Relaxed structures: Ni3Sn

Films of Ni3Sn with (0001) faces were cut to different thicknesses. Each has the bulk's composition, and bare surfaces. The in-plane lattice was held at the bulk's, and all atoms relaxed.

Ni3Sn (P63/mmc), relaxed in PBE (VASP):
{"group": "P6_3/mmc", "cell": {"a": 5.312, "c": 4.258}, "sites": [["Ni", "6h", 0.1595, 0.319, 0.75], ["Sn", "2c", "1/3", "2/3", 0.25]]}

The (0001) surface of Ni3Sn (P63/mmc), 4.3 Å film, relaxed in PBE (VASP):
8
Lattice="5.3124 0 0 -2.6562 4.6007 0 0 0 15.1276" pbc="T T F"
Sn 2.656 1.534 6.243
Ni 0 1.549 6.617
Ni -1.315 3.826 6.617
Ni 1.315 3.826 6.617
Ni 1.342 0.775 8.511
Ni 3.971 0.775 8.511
Ni 2.656 3.052 8.511
Sn 0 3.067 8.884

The (0001) surface of Ni3Sn (P63/mmc), 6.4 Å film, relaxed in PBE (VASP):
12
Lattice="5.3124 0 0 -2.6562 4.6007 0 0 0 17.2552" pbc="T T F"
Sn 2.656 1.534 6.331
Ni 0 1.481 6.574
Ni -1.373 3.86 6.574
Ni 1.373 3.86 6.574
Ni 1.298 0.75 8.628
Ni 4.014 0.75 8.628
Sn 0 3.067 8.628
Ni 2.656 3.101 8.628
Ni 0 1.481 10.681
Ni -1.373 3.86 10.681
Ni 1.373 3.86 10.681
Sn 2.656 1.534 10.924

The (0001) surface of Ni3Sn (P63/mmc), 8.5 Å film, relaxed in PBE (VASP):
16
Lattice="5.3124 0 0 -2.6562 4.6007 0 0 0 19.3828" pbc="T T F"
Sn 2.656 1.534 6.312
Ni 0 1.507 6.579
Ni -1.351 3.847 6.579
Ni 1.351 3.847 6.579
Ni 1.277 0.737 8.604
Ni 4.036 0.737 8.604
Ni 2.656 3.126 8.604
Sn 0 3.067 8.679
Sn 2.656 1.534 10.704
Ni 0 1.474 10.779
Ni -1.379 3.863 10.779
Ni 1.379 3.863 10.779
Ni 1.305 0.754 12.804
Ni 4.007 0.754 12.804
Ni 2.656 3.094 12.804
Sn 0 3.067 13.071

The (0001) surface of Ni3Sn (P63/mmc), 10.6 Å film, relaxed in PBE (VASP):
20
Lattice="5.3124 0 0 -2.6562 4.6007 0 0 0 21.5104" pbc="T T F"
Sn 2.656 1.534 6.326
Ni 0 1.498 6.577
Ni -1.359 3.852 6.577
Ni 1.359 3.852 6.577
Ni 1.284 0.741 8.614
Ni 4.028 0.741 8.614
Ni 2.656 3.118 8.614
Sn 0 3.067 8.665
Ni 0 1.452 10.755
Sn 2.656 1.534 10.755
Ni -1.398 3.875 10.755
Ni 1.398 3.875 10.755
Sn 0 3.067 12.845
Ni 1.284 0.741 12.896
Ni 4.028 0.741 12.896
Ni 2.656 3.118 12.896
Ni 0 1.498 14.934
Ni -1.359 3.852 14.934
Ni 1.359 3.852 14.934
Sn 2.656 1.534 15.184
